Relaxed structures: GeSc2SeTe3

Films of GeSc2SeTe3 with (010) faces were cut to different thicknesses. Each has the bulk's composition, and bare surfaces. Indices refer to the conventional cell of the ordered crystal (Imm2). The in-plane lattice was held at the bulk's, and all atoms relaxed.

GeSc2SeTe3 (Imm2), relaxed in r2SCAN:
{"group": "Imm2", "cell": {"a": 5.792, "b": 5.864, "c": 11.534}, "sites": [["Ge", "2a", 0, 0, 0.0344], ["Sc", "2a", 0, 0, 0.491], ["Sc", "2b", 0, 0.5, 0.7446], ["Se", "2a", 0, 0, 0.2535], ["Te", "2a", 0, 0, 0.7383], ["Te", "2b", 0, 0.5, 0.493], ["Te", "2b", 0, 0.5, 0.9953]]}

GeSc2SeTe3 (Imm2), relaxed in PBEsol:
{"group": "Imm2", "cell": {"a": 5.715, "b": 5.801, "c": 11.229}, "sites": [["Ge", "2a", 0, 0, 0.0242], ["Sc", "2a", 0, 0, 0.4903], ["Sc", "2b", 0, 0.5, 0.7458], ["Se", "2a", 0, 0, 0.2541], ["Te", "2a", 0, 0, 0.745], ["Te", "2b", 0, 0.5, 0.0019], ["Te", "2b", 0, 0.5, 0.4887]]}

GeSc2SeTe3 (Imm2), relaxed in r2SCAN+rVV10:
{"group": "Imm2", "cell": {"a": 5.764, "b": 5.841, "c": 11.407}, "sites": [["Ge", "2a", 0, 0, 0.0306], ["Sc", "2a", 0, 0, 0.4906], ["Sc", "2b", 0, 0.5, 0.7451], ["Se", "2a", 0, 0, 0.2533], ["Te", "2a", 0, 0, 0.741], ["Te", "2b", 0, 0.5, 0.4911], ["Te", "2b", 0, 0.5, 0.9983]]}

The (010) surface of GeSc2SeTe3 (Imm2), 5.8 Å film, relaxed in r2SCAN:
14
Lattice="5.7921 0 0 0 11.5389 0 0 0 15.8981" pbc="T T F"
Te 0 5.976 6.082
Te 2.896 2.721 6.29
Ge 2.896 5.468 6.414
Se 2.896 8.931 6.405
Te 0 0.04 6.751
Sc 0 8.735 6.857
Sc 2.896 11.4 7.018
Sc 0 5.63 8.88
Sc 2.896 2.966 9.041
Te 2.896 5.809 9.147
Se 0 3.161 9.493
Ge 0 11.238 9.484
Te 0 8.49 9.609
Te 2.896 0.207 9.816

The (010) surface of GeSc2SeTe3 (Imm2), 5.8 Å film, relaxed in PBEsol:
14
Lattice="5.7151 0 0 0 11.2296 0 0 0 15.8981" pbc="T T F"
Te 0 5.721 6.132
Te 2.858 2.679 6.355
Se 2.858 8.574 6.394
Te 0 0.081 6.61
Ge 2.858 5.505 6.554
Sc 0 8.481 6.826
Sc 2.858 11.071 6.983
Sc 0 5.456 8.915
Sc 2.858 2.866 9.072
Te 2.858 5.696 9.288
Ge 0 11.12 9.344
Se 0 2.96 9.504
Te 0 8.294 9.543
Te 2.858 0.106 9.766

The (010) surface of GeSc2SeTe3 (Imm2), 8.7 Å film, relaxed in r2SCAN:
21
Lattice="5.7921 0 0 0 11.5389 0 0 0 18.7962" pbc="T T F"
Se 2.896 8.842 6.211
Te 0 0.016 6.297
Te 0 5.902 6.415
Te 2.896 2.717 6.51
Ge 2.896 5.354 6.635
Sc 2.896 11.351 6.574
Sc 0 8.722 6.655
Ge 0 0.499 9.398
Sc 2.896 2.92 9.398
Se 0 3.049 9.398
Sc 0 5.741 9.398
Te 2.896 5.84 9.398
Te 0 8.675 9.398
Te 2.896 11.514 9.398
Sc 0 8.722 12.141
Ge 2.896 5.354 12.161
Sc 2.896 11.351 12.222
Te 2.896 2.717 12.286
Te 0 5.902 12.381
Te 0 0.016 12.499
Se 2.896 8.842 12.585

The (010) surface of GeSc2SeTe3 (Imm2), 11.6 Å film, relaxed in r2SCAN:
28
Lattice="5.7921 0 0 0 11.5389 0 0 0 21.6943" pbc="T T F"
Te 0 5.925 6.229
Te 0 0.025 6.339
Se 2.896 8.864 6.278
Te 2.896 2.694 6.387
Ge 2.896 5.41 6.475
Sc 2.896 11.358 6.727
Sc 0 8.701 6.786
Ge 0 0.447 9.106
Sc 0 5.686 9.088
Sc 2.896 2.869 9.22
Te 2.896 5.737 9.197
Se 0 2.984 9.292
Te 0 8.576 9.501
Te 2.896 11.498 9.533
Te 2.896 2.807 12.193
Te 0 5.729 12.162
Se 2.896 8.753 12.402
Sc 0 8.638 12.474
Te 0 11.506 12.497
Ge 2.896 6.217 12.589
Sc 2.896 11.455 12.607
Sc 2.896 2.931 14.909
Sc 0 5.588 14.967
Ge 0 11.179 15.219
Te 0 8.463 15.307
Se 0 3.095 15.416
Te 2.896 5.794 15.355
Te 2.896 0.155 15.466

The (010) surface of GeSc2SeTe3 (Imm2), 11.6 Å film, relaxed in PBEsol:
28
Lattice="5.7151 0 0 0 11.2296 0 0 0 21.6943" pbc="T T F"
Te 0 0.053 6.349
Te 0 5.704 6.261
Se 2.858 8.533 6.373
Te 2.858 2.65 6.456
Ge 2.858 5.429 6.616
Sc 0 8.456 6.811
Sc 2.858 11.055 6.792
Ge 0 0.294 9.128
Sc 0 5.499 9.111
Sc 2.858 2.81 9.247
Se 0 2.891 9.338
Te 2.858 5.677 9.342
Te 0 8.41 9.515
Te 2.858 11.144 9.57
Te 0 5.529 12.124
Te 2.858 2.795 12.179
Te 0 0.062 12.353
Sc 0 8.425 12.448
Se 2.858 8.506 12.357
Ge 2.858 5.909 12.566
Sc 2.858 11.113 12.583
Sc 2.858 2.842 14.883
Sc 0 5.44 14.902
Ge 0 11.044 15.079
Te 0 8.265 15.238
Se 0 2.918 15.321
Te 2.858 5.668 15.346
Te 2.858 0.09 15.433

The (010) surface of GeSc2SeTe3 (Imm2), 14.5 Å film, relaxed in r2SCAN:
35
Lattice="5.7921 0 0 0 11.5389 0 0 0 24.5924" pbc="T T F"
Se 2.896 8.835 6.223
Te 0 11.53 6.239
Te 0 5.876 6.309
Te 2.896 2.72 6.501
Ge 2.896 5.406 6.556
Sc 2.896 11.352 6.575
Sc 0 8.688 6.693
Ge 0 0.441 9.194
Sc 0 5.673 9.211
Te 2.896 5.745 9.325
Sc 2.896 2.845 9.363
Se 0 2.982 9.369
Te 0 8.582 9.422
Te 2.896 11.455 9.393
Te 2.896 2.785 12.296
Te 0 5.754 12.296
Ge 2.896 6.242 12.296
Sc 0 8.644 12.296
Se 2.896 8.702 12.296
Te 0 11.525 12.296
Sc 2.896 11.522 12.296
Sc 2.896 2.845 15.23
Se 0 2.982 15.223
Te 0 8.582 15.171
Te 2.896 11.455 15.2
Te 2.896 5.745 15.268
Ge 0 0.441 15.398
Sc 0 5.673 15.381
Sc 0 8.688 17.899
Ge 2.896 5.406 18.036
Sc 2.896 11.352 18.018
Te 2.896 2.72 18.092
Te 0 5.876 18.283
Se 2.896 8.835 18.369
Te 0 11.53 18.353

The (010) surface of GeSc2SeTe3 (Imm2), 14.5 Å film, relaxed in PBEsol:
35
Lattice="5.7151 0 0 0 11.2296 0 0 0 24.5924" pbc="T T F"
Te 0 0.029 6.301
Se 2.858 8.502 6.32
Te 0 5.659 6.358
Te 2.858 2.657 6.566
Ge 2.858 5.396 6.642
Sc 0 8.443 6.734
Sc 2.858 11.045 6.652
Ge 0 0.311 9.224
Sc 0 5.509 9.256
Sc 2.858 2.786 9.388
Se 0 2.911 9.405
Te 2.858 5.686 9.387
Te 0 8.431 9.448
Te 2.858 11.091 9.432
Te 0 0.066 12.296
Te 2.858 2.775 12.296
Te 0 5.553 12.296
Ge 2.858 5.938 12.296
Sc 0 8.43 12.296
Se 2.858 8.47 12.296
Sc 2.858 11.183 12.296
Te 0 8.431 15.144
Sc 2.858 2.786 15.205
Se 0 2.911 15.188
Te 2.858 5.686 15.205
Te 2.858 11.091 15.16
Sc 0 5.509 15.337
Ge 0 0.311 15.369
Sc 0 8.443 17.859
Sc 2.858 11.045 17.94
Te 2.858 2.657 18.026
Ge 2.858 5.396 17.95
Te 0 5.659 18.234
Te 0 0.029 18.291
Se 2.858 8.502 18.272

The (010) surface of GeSc2SeTe3 (Imm2), 14.5 Å film, relaxed in r2SCAN+rVV10:
35
Lattice="5.7635 0 0 0 11.4068 0 0 0 24.5924" pbc="T T F"
Te 0 0.01 6.258
Te 0 5.779 6.324
Se 2.882 8.7 6.256
Te 2.882 2.701 6.521
Ge 2.882 5.391 6.584
Sc 2.882 11.226 6.595
Sc 0 8.582 6.701
Ge 0 0.389 9.211
Sc 0 5.602 9.229
Te 2.882 5.721 9.345
Sc 2.882 2.82 9.374
Se 0 2.943 9.387
Te 0 8.513 9.43
Te 2.882 11.302 9.405
Te 0 0.02 12.296
Te 2.882 2.781 12.296
Te 0 5.663 12.296
Ge 2.882 6.121 12.296
Sc 0 8.549 12.296
Se 2.882 8.601 12.296
Sc 2.882 11.375 12.296
Sc 2.882 2.82 15.218
Se 0 2.943 15.205
Te 2.882 5.721 15.247
Te 0 8.513 15.162
Te 2.882 11.302 15.188
Ge 0 0.389 15.381
Sc 0 5.602 15.363
Sc 0 8.582 17.892
Ge 2.882 5.391 18.008
Sc 2.882 11.226 17.998
Te 2.882 2.701 18.072
Te 0 0.01 18.335
Te 0 5.779 18.268
Se 2.882 8.7 18.337
